Relaxed structures: Ta3NbC4

In Ta3NbC4, one Nb atom in 4 was replaced by V, Hf or W. All runs used one cell of 32 atoms, in which the atoms and the lattice relaxed.

V substituting for Nb in Ta3NbC4 (Pm-3m), 1 in 4, relaxed in PBE (Quantum ESPRESSO):
{"group": "Im-3m", "cell": {"a": 8.921}, "sites": [["C", "8c", 0.25, 0.25, 0.25], ["C", "12d", 0, 0.25, 0.5], ["C", "12e", 0, 0, 0.2453], ["Nb", "6b", 0, 0, 0.5], ["Ta", "24h", 0, 0.2487, 0.2487], ["V", "2a", 0, 0, 0]]}

Hf substituting for Nb in Ta3NbC4 (Pm-3m), 1 in 4, relaxed in PBE (Quantum ESPRESSO):
{"group": "Im-3m", "cell": {"a": 8.971}, "sites": [["C", "8c", 0.25, 0.25, 0.25], ["C", "12d", 0, 0.25, 0.5], ["C", "12e", 0, 0, 0.2516], ["Hf", "2a", 0, 0, 0], ["Nb", "6b", 0, 0, 0.5], ["Ta", "24h", 0, 0.251, 0.251]]}

W substituting for Nb in Ta3NbC4 (Pm-3m), 1 in 4, relaxed in PBE (Quantum ESPRESSO):
{"group": "Im-3m", "cell": {"a": 8.938}, "sites": [["C", "8c", 0.25, 0.25, 0.25], ["C", "12d", 0, 0.25, 0.5], ["C", "12e", 0, 0, 0.2479], ["Nb", "6b", 0, 0, 0.5], ["Ta", "24h", 0, 0.2503, 0.2503], ["W", "2a", 0, 0, 0]]}
